Cubic HgV2S4 from first principles

HgV2S4 was modelled from HgCr2S4 (Fd-3m) by replacing Cr by V.

We optimised the atoms and lattice with plane-wave PBEsol in VASP, keeping the symmetry. We then ran r2SCAN (VASP) on the result. For comparison we relaxed it with the machine-learned potential MACE-MPA-0.

Computing times, on virtual CPUs of a shared Intel Xeon server
Method | k-points | One run
PBEsol (VASP) | 5×5×5 | 3.4 min on 2 CPUs
r2SCAN (VASP) | 5×5×5 | 8.6 min on 2 CPUs
HSE06 (VASP) | 3×3×3 | 26 min on 16 CPUs
MACE-MPA-0 | n/a | under 1 s on 1 CPU
One run is the wall time to compute the 14-atom cell from scratch, at fixed geometry with those k-points, plus any analysis of its bands, orbitals and charges, which differs between methods.

A machine-learned potential finds that this structure, once disturbed, distorts and gains at least 15 meV per atom. The formation energy's elemental references include the S8 molecule. Bulk HgV2S4 was computed with parallel spins. At its relaxed geometry under PBEsol, one antiparallel start ends within 15 meV per magnetic atom, so the true order is left open.

The crystal is cubic (Fd-3m). Its primitive cell in extended XYZ format, in Å:
14
Lattice="3.6139 5.1119 -3.6154 3.6154 5.1119 3.6139 7.2293 0 -0.0015" pbc="T T T"
S 7.23 6.234 1.586
S 9.257 8.79 -0.002
S 12.431 8.79 -0.003
S 10.844 6.546 1.585
S 5.642 3.99 -0.001
S 7.229 6.234 -1.589
S 10.844 6.546 -1.589
S 8.816 3.99 -0.002
V 9.037 6.39 -0.002
V 7.23 3.834 1.806
V 5.422 6.39 -0.001
V 7.229 3.834 -1.809
Hg 0 0 0
Hg 3.615 2.556 -0.001

At 0 K, MACE-MPA-0 finds it unstable, with imaginary vibration at the zone centre (down to 49i cm⁻¹).

Formation energy (eV/atom): PBEsol gives −0.677, MACE-MPA-0 gives −0.663
Spin moment per atom (μB): PBEsol gives 0.56, r2SCAN gives 0.57
Volume per atom (Å³): PBEsol gives 19.08, MACE-MPA-0 gives 20.17
Bulk modulus (GPa): MACE-MPA-0 gives 71

It has no band gap in PBEsol, and the states at the Fermi level are mainly V d.